Relaxed structures: HfNbCN

In HfNbCN, every C atom was replaced by B or Si. Each began in the structure of HfNbCN, and the atoms and the lattice relaxed within its symmetry.

HfNbCN (R3m), relaxed in GAM (VASP):
{"group": "R3m", "cell": {"a": 3.179, "c": 15.737}, "sites": [["C", "3a", 0, 0, 0.2506], ["Hf", "3a", 0, 0, 0.9987], ["N", "3a", 0, 0, 0.7515], ["Nb", "3a", 0, 0, 0.5062]]}

HfNbCN (R3m), relaxed in HSE06 (our DFT code):
{"group": "R3m", "cell": {"a": 3.175, "c": 15.648}, "sites": [["C", "3a", 0, 0, 0.2501], ["Hf", "3a", 0, 0, 0.9997], ["N", "3a", 0, 0, 0.7525], ["Nb", "3a", 0, 0, 0.5046]]}

HfNbCN (R3m), relaxed in HSE12 (our DFT code):
{"group": "R3m", "cell": {"a": 3.172, "c": 15.635}, "sites": [["C", "3a", 0, 0, 0.2501], ["Hf", "3a", 0, 0, 0.9997], ["N", "3a", 0, 0, 0.7526], ["Nb", "3a", 0, 0, 0.5047]]}

HfNbBN (R3m), relaxed in GAM (VASP):
{"group": "R3m", "cell": {"a": 3.208, "c": 16.0}, "sites": [["B", "3a", 0, 0, 0.7511], ["Hf", "3a", 0, 0, 0.9979], ["N", "3a", 0, 0, 0.247], ["Nb", "3a", 0, 0, 0.497]]}

HfNbBN (R3m), relaxed in r2SCAN (our DFT code):
{"group": "R3m", "cell": {"a": 3.236, "c": 15.992}, "sites": [["B", "3a", 0, 0, 0.2487], ["Hf", "3a", 0, 0, 0.0032], ["N", "3a", 0, 0, 0.7528], ["Nb", "3a", 0, 0, 0.5023]]}

HfNbBN (R3m), relaxed in HSE06 (our DFT code):
{"group": "R3m", "cell": {"a": 3.228, "c": 15.924}, "sites": [["B", "3a", 0, 0, 0.2482], ["Hf", "3a", 0, 0, 0.0034], ["N", "3a", 0, 0, 0.7534], ["Nb", "3a", 0, 0, 0.5019]]}

HfNbBN (R3m), relaxed in HSE12 (our DFT code):
{"group": "R3m", "cell": {"a": 3.225, "c": 15.913}, "sites": [["B", "3a", 0, 0, 0.7518], ["Hf", "3a", 0, 0, 0.9967], ["N", "3a", 0, 0, 0.2465], ["Nb", "3a", 0, 0, 0.498]]}

HfNbBN (R3m), relaxed in LDA (SIESTA):
{"group": "R3m", "cell": {"a": 3.199, "c": 15.744}, "sites": [["B", "3a", 0, 0, 0.7511], ["Hf", "3a", 0, 0, 0.996], ["N", "3a", 0, 0, 0.2471], ["Nb", "3a", 0, 0, 0.4987]]}

HfNbSiN (R3m), unstable to distortion according to a learned potential, relaxed in GAM (VASP) (doubtful: it relaxed to a cell whose proportions differ from the given one's by over 8%):
{"group": "R3m", "cell": {"a": 3.058, "c": 20.478}, "sites": [["Hf", "3a", 0, 0, 0.978], ["N", "3a", 0, 0, 0.2477], ["Nb", "3a", 0, 0, 0.5179], ["Si", "3a", 0, 0, 0.7495]]}

HfNbSiN (R3m), unstable to distortion according to a learned potential, relaxed in r2SCAN (our DFT code):
{"group": "R3m", "cell": {"a": 3.298, "c": 18.451}, "sites": [["Hf", "3a", 0, 0, 0.0242], ["N", "3a", 0, 0, 0.7523], ["Nb", "3a", 0, 0, 0.4825], ["Si", "3a", 0, 0, 0.248]]}

HfNbSiN (R3m), unstable to distortion according to a learned potential, relaxed in HSE06 (our DFT code):
{"group": "R3m", "cell": {"a": 3.278, "c": 18.527}, "sites": [["Hf", "3a", 0, 0, 0.9751], ["N", "3a", 0, 0, 0.247], ["Nb", "3a", 0, 0, 0.5184], ["Si", "3a", 0, 0, 0.7526]]}

HfNbSiN (R3m), unstable to distortion according to a learned potential, relaxed in HSE12 (our DFT code):
{"group": "R3m", "cell": {"a": 3.283, "c": 18.411}, "sites": [["Hf", "3a", 0, 0, 0.0248], ["N", "3a", 0, 0, 0.753], ["Nb", "3a", 0, 0, 0.482], ["Si", "3a", 0, 0, 0.2472]]}

HfNbSiN (R3m), unstable to distortion according to a learned potential, relaxed in LDA (SIESTA):
{"group": "R3m", "cell": {"a": 3.212, "c": 18.734}, "sites": [["Hf", "3a", 0, 0, 0.9751], ["N", "3a", 0, 0, 0.2473], ["Nb", "3a", 0, 0, 0.5192], ["Si", "3a", 0, 0, 0.7513]]}

HfNbBN (R3m), held on the lattice of HfNbCN, relaxed in PBEsol (our DFT code):
{"group": "R3m", "cell": {"a": 3.167, "c": 15.594}, "sites": [["B", "3a", 0, 0, 0.7512], ["Hf", "3a", 0, 0, 0.9962], ["N", "3a", 0, 0, 0.2467], ["Nb", "3a", 0, 0, 0.4989]]}

HfNbBN (R3m), held on the lattice of HfNbCN, relaxed in GAM (VASP):
{"group": "R3m", "cell": {"a": 3.179, "c": 15.737}, "sites": [["B", "3a", 0, 0, 0.751], ["Hf", "3a", 0, 0, 0.9977], ["N", "3a", 0, 0, 0.2469], ["Nb", "3a", 0, 0, 0.4974]]}

HfNbBN (R3m), held on the lattice of HfNbCN, relaxed in r2SCAN (our DFT code):
{"group": "R3m", "cell": {"a": 3.186, "c": 15.717}, "sites": [["B", "3a", 0, 0, 0.2489], ["Hf", "3a", 0, 0, 0.0033], ["N", "3a", 0, 0, 0.7529], ["Nb", "3a", 0, 0, 0.5019]]}

HfNbBN (R3m), held on the lattice of HfNbCN, relaxed in HSE06 (our DFT code):
{"group": "R3m", "cell": {"a": 3.175, "c": 15.648}, "sites": [["B", "3a", 0, 0, 0.7516], ["Hf", "3a", 0, 0, 0.9965], ["N", "3a", 0, 0, 0.2465], ["Nb", "3a", 0, 0, 0.4984]]}

HfNbBN (R3m), held on the lattice of HfNbCN, relaxed in HSE12 (our DFT code):
{"group": "R3m", "cell": {"a": 3.172, "c": 15.635}, "sites": [["B", "3a", 0, 0, 0.7517], ["Hf", "3a", 0, 0, 0.9966], ["N", "3a", 0, 0, 0.2464], ["Nb", "3a", 0, 0, 0.4983]]}

HfNbBN (R3m), held on the lattice of HfNbCN, relaxed in LDA (SIESTA):
{"group": "R3m", "cell": {"a": 3.151, "c": 15.505}, "sites": [["B", "3a", 0, 0, 0.249], ["Hf", "3a", 0, 0, 0.004], ["N", "3a", 0, 0, 0.753], ["Nb", "3a", 0, 0, 0.5011]]}
